Computed properties of AlIn2Ga3N6 (C2/m)

AlIn2Ga3N6 was built from InGaN2 (R-3m; itself made from InN by substitution) by replacing 33.3% of the In by Al in an ordered pattern.

Structure relaxed by PBE in a DFT program. Relaxed separately: the machine-learned potential PET-OMat-S and r2SCAN+D3(BJ).

Computing times, on virtual CPUs of a shared Intel Xeon (Granite Rapids) server
Method | k-points | One run
PBE | 5×5×5 | 93 s on 1 CPU
r2SCAN+D3(BJ) | 5×5×5 | 72 s on 1 CPU
PET-OMat-S | n/a | under 1 s on 1 CPU
One run is the wall time to compute the 12-atom cell from scratch, at fixed geometry with those k-points, plus any analysis of its bands, orbitals and charges, which differs between methods.

A machine-learned potential finds that this structure, once disturbed, distorts and gains at least 69 meV per atom. In PBE, the valence edge lies off the points of symmetry and was only roughly located, which at times puts the hole mass 10% or more off.

data_AlIn2Ga3N6
_symmetry_space_group_name_H-M 'C2/m'
_symmetry_Int_Tables_number 12
_cell_length_a 5.387
_cell_length_b 9.406
_cell_length_c 5.355
_cell_angle_alpha 90
_cell_angle_beta 109.13
_cell_angle_gamma 90
loop_
_atom_site_label
_atom_site_fract_x
_atom_site_fract_y
_atom_site_fract_z
N1 0.2288 0 0.7518
N2 0.2404 0.1553 0.2645
Ga1 0 0.5 0.5
Ga2 0 0.1595 0.5
Al1 0 0 0
In1 0 0.3323 0

At 0 K, PBE finds it unstable against strain, though r2SCAN+D3(BJ) finds no imaginary vibration at the zone centre. In PBE it is unstable against its elements.

Property | PBE | PET-OMat-S | r2SCAN+D3(BJ)
Band gap (eV) | 0.69 | n/a | 1.47
Formation energy (eV/atom) | 0.021 | −0.061 | −0.280
Volume per atom (Å³) | 10.68 | 10.71 | 10.22
Harmonic-mean hole mass (m_e) | 0.60 | n/a | n/a

In PBE the gap is indirect; the valence edge is mainly N p; the conduction edge is mainly Ga s and In s. The tight-binding model GFN1-xTB disagrees on the volume per atom, giving 11.94 Å³.